VMo8 (I4/mmm)

The starting structure is a calculated one from the Open Quantum Materials Database.

How was it computed?
Structure relaxed by r2SCAN in our DFT code. Also run on that structure: the hybrid HSE06 (our DFT code). Relaxed separately: PBEsol (our DFT code) and the machine-learned potential SevenNet-0.

Computing times, on virtual CPUs of a shared AMD EPYC server
Method | k-points | One run
r2SCAN (our DFT code) | 10×10×10 | 90 s on 1 CPU
r2SCAN (VASP) | 10×10×10 | not given
PBEsol (our DFT code) | 10×10×10 | 83 s on 1 CPU
TM (VASP) | 10×10×10 | not given
r2SCAN+SOC (our DFT code) | 10×10×10 | 62 s on 6 CPUs
HSE06 (our DFT code) | 10×10×10 | 86 s on 16 CPUs
SevenNet-0 | n/a | under 1 s on 1 CPU
One run is the wall time to compute the 9-atom cell from scratch, at fixed geometry with those k-points, plus any analysis of its bands, orbitals and charges, which differs between methods.

HSE06 tends to make a metal's bands too wide and its moments too large, so a GGA is often nearer to measurement. The density of states is a broadened average over interpolated bands, and can be 20% or more from the value at the Fermi level itself.

Where are the atoms?
{"space_group": "I4/mmm (No. 139)", "abc_angstrom": [9.393, 9.393, 3.134], "angles": [90, 90, 90], "sites": [["V", "2a", 0, 0, 0], ["Mo", "8h", 0.3346, 0.3346, 0], ["Mo", "8i", 0, 0.3318, 0]]}

What does the calculation predict?
Formation energy (eV/atom): r2SCAN gives −0.053, PBEsol gives −0.051, SevenNet-0 gives −0.041
Volume per atom (Å³): r2SCAN gives 15.36, PBEsol gives 15.05, SevenNet-0 gives 15.62
Bulk modulus (GPa): PBEsol gives 272, SevenNet-0 gives 245
Density of states at E_F (states/eV per atom): r2SCAN gives 0.52, HSE06 gives 0.42, PBEsol gives 0.55
Shear modulus (GPa): PBEsol gives 124, SevenNet-0 gives 15
Debye temperature from elasticity (K): PBEsol gives 474, SevenNet-0 gives 171
Highest phonon at Γ (cm⁻¹): PBEsol gives 284, SevenNet-0 gives 187

It has no band gap in r2SCAN, and the states at the Fermi level are mainly Mo d. It has none in HSE06 either.

What is known of its stability?
At 0 K, PBEsol finds no imaginary vibration at the zone centre.